Tetragonal ZrTa2Nb3 from first principles

The starting structure is a calculated one from the Alexandria database (agm005788185).

How was it computed?
r2SCAN: meta-GGA DFT (our DFT code), gave the structure
PBEsol: plane-wave DFT (our DFT code), relaxed for itself

Computing times, on virtual CPUs of a shared AMD EPYC server
Method | k-points | One run
r2SCAN (our DFT code) | 12×12×4 | 58 s on 1 CPU
PBEsol (our DFT code) | 12×12×4 | 33 s on 1 CPU
MS1 (VASP) | 12×12×4 | not given
revTPSS (VASP) | 12×12×4 | not given
HSE03 (our DFT code) | 10×10×3 | 41 s on 4 CPUs
HSE06 (our DFT code) | 10×10×3 | 41 s on 4 CPUs
PBEsol+DMFT (w2dynamics) | 12×12×4 | not given
One run is the wall time to compute the 6-atom cell from scratch, at fixed geometry with those k-points, plus any analysis of its bands, orbitals and charges, which differs between methods. DMFT's k-points and times are for primitive cells, which can have fewer atoms, and one run covers its bands and all the iterations of its loop.

The plasma energy is the unscreened one, from the bands' slopes on the Fermi surface, which was sampled on a fine grid of its own, and not on the k-mesh. It is not the plasmon's energy, which is shifted by transitions between bands. Among metals that have been measured, Drude fits to optical data mostly come within 10% of such values for simple and noble metals. They are up to about 40% lower for transition metals and their compounds, and lower still for strongly correlated ones. The mean over directions is a root mean square. Spin-orbit coupling can matter with Ta: in tests on metals with 5d elements, it lowered the plasma energy by 5% typically and 17% at most. The resistivity is only the part that phonons cause in a perfect, ordered crystal, by the Boltzmann equation with harmonic phonons and no thermal expansion. In tests, half of 74 compounds measured 1.1 to 2 times r2SCAN's value, or 1.2 to 2.1 times PBEsol's, in part from their defects. A quarter measured more, carbides often several times as much, and a few about a third less than was computed. Spin-orbit coupling is left out, and can matter with Ta: in tests with Ta, W, Re, Ir and Pt, leaving it out put the resistivity 4 to 36% low. With a mean free path under about 3 nm a real metal's resistivity begins to saturate. That is left out, and may be why PBEsol puts titanium's and vanadium's about 25% high. Vanadium's is 60% high in r2SCAN, which makes its coupling too strong. The mean over directions is the inverse of the mean conductivity, and is near a polycrystal's value.

Where are the atoms?
{"space_group": "P4/mmm (No. 123)", "abc_angstrom": [3.335, 3.335, 10.153], "angles": [90, 90, 90], "sites": [["Zr", "1a", 0, 0, 0], ["Nb", "1d", 0.5, 0.5, 0.5], ["Nb", "2h", 0.5, 0.5, 0.1844], ["Ta", "2g", 0, 0, 0.3371]]}

What does the calculation predict?
Property | Method and value
Formation energy (eV/atom) | r2SCAN gives 0.050, PBEsol gives 0.038
Volume per atom (Å³) | r2SCAN gives 18.82, PBEsol gives 18.27
Resistivity from phonons at 300 K (mean over directions), in μΩ cm | PBEsol gives 39.9
Drude plasma energy (mean over directions), in eV | r2SCAN gives 6.41, PBEsol gives 6.60

It has no band gap in r2SCAN, and the states at the Fermi level are mainly Nb d and Ta d. It has none in HSE03 or HSE06 either. Dynamical mean-field theory (PBEsol+DMFT in w2dynamics; U = 3 eV and J = 0.48 eV on Nb d) describes the paramagnet at 600 K. Such results depend on U and J. The paramagnet is a Fermi liquid. It has a mass enhancement of 1.1 and no large unscreened d moment.

What is known of its stability?
At 0 K, r2SCAN finds no imaginary vibration in a supercell of 192 atoms, though the machine-learned potential SevenNet-0 finds almost no stiffness against one strain. In r2SCAN it is unstable against its elements.